Crystal record: Ge2ZrTiO6 (Fm-3m)

Ge2ZrTiO6 was built from PbTiO3 (P4mm) by replacing 50% of the Ti by Zr in an ordered pattern, then replacing Pb by Ba, then replacing Ba by Ge.

Structure relaxed by PBEsol in the program VASP. Also run on that structure: the hybrid HSE06 (VASP). Relaxed separately: the machine-learned potential MACE-MPA-0.

Computing times, on virtual CPUs of a shared server
Method | k-points | One run
PBEsol (VASP) | 6×6×6 | 72 s on 1 CPU
LAK (VASP) | 6×6×6 | 3.1 min on 1 CPU
HSE06 (VASP) | 4×4×4 | 8.7 min on 8 CPUs
MACE-MPA-0 | n/a | under 1 s on 1 CPU
One run is the wall time to compute the 10-atom cell from scratch, at fixed geometry with those k-points, plus any analysis of its bands, orbitals and charges, which differs between methods.

A machine-learned potential finds that this structure, once disturbed, distorts and gains at least 288 meV per atom.

Band gap (eV): PBEsol gives 1.65, HSE06 gives 2.84
Formation energy (eV/atom): PBEsol gives −2.113, MACE-MPA-0 gives −2.096
Volume per atom (Å³): PBEsol gives 12.44, MACE-MPA-0 gives 13.03
Harmonic-mean electron mass (m_e): PBEsol gives 0.270
Long-wavelength refractive index: PBEsol gives 3.01
Highest TO phonon at Γ (cm⁻¹): PBEsol gives 888, MACE-MPA-0 gives 837

In PBEsol the gap is nearly direct; the valence edge is mainly O p; the conduction edge is mainly Ge p.

At 0 K, PBEsol finds it unstable, with imaginary vibration at the zone centre (down to 259i cm⁻¹).

The crystal is cubic (Fm-3m). Its primitive cell in POSCAR format:
Ge2ZrTiO6
1.0
-3.9623 3.9623 0
-3.9623 -3.9623 0
3.9623 0 3.9623
O Zr Ti Ge
6 1 1 2
Direct
0.5268 0.0268 0.538
0.0112 0.5112 0.538
0.0112 0.0268 0.538
0.5268 0.5112 0.538
0.5268 0.0268 0.0537
0.0112 0.5112 0.0224
0.269 0.769 0.538
0.769 0.269 0.538
0.019 0.019 0.038
0.519 0.519 0.038

Zr has 6 O at 2.04 Å; Ti has 6 O at 1.92 Å.